Relaxed structures: WS2

In WS2, every W atom was replaced by Nb, Mo or Ta. Each began in the structure of WS2, and the atoms and the lattice relaxed within its symmetry.

WS2 (R3m), relaxed in PBE+rVV10L (VASP):
{"group": "R3m", "cell": {"a": 3.172, "c": 18.941}, "sites": [["S", "3a", 0, 0, 0.2509], ["S", "3a", 0, 0, 0.4171], ["W", "3a", 0, 0, 0.0007]]}

NbS2 (R3m), relaxed in PBE+rVV10L (VASP):
{"group": "R3m", "cell": {"a": 3.338, "c": 18.424}, "sites": [["Nb", "3a", 0, 0, 0.0006], ["S", "3a", 0, 0, 0.2486], ["S", "3a", 0, 0, 0.4195]]}

MoS2 (R3m), relaxed in PBE+rVV10L (VASP):
{"group": "R3m", "cell": {"a": 3.17, "c": 18.777}, "sites": [["Mo", "3a", 0, 0, 0.0007], ["S", "3a", 0, 0, 0.2507], ["S", "3a", 0, 0, 0.4173]]}

MoS2 (R3m), relaxed in optB88-vdW (CP2K):
{"group": "R3m", "cell": {"a": 3.207, "c": 18.608}, "sites": [["Mo", "3a", 0, 0, 0.9993], ["S", "3a", 0, 0, 0.5813], ["S", "3a", 0, 0, 0.7506]]}

TaS2 (R3m), relaxed in PBE+rVV10L (VASP):
{"group": "R3m", "cell": {"a": 3.324, "c": 18.576}, "sites": [["S", "3a", 0, 0, 0.5815], ["S", "3a", 0, 0, 0.7504], ["Ta", "3a", 0, 0, 0.9994]]}
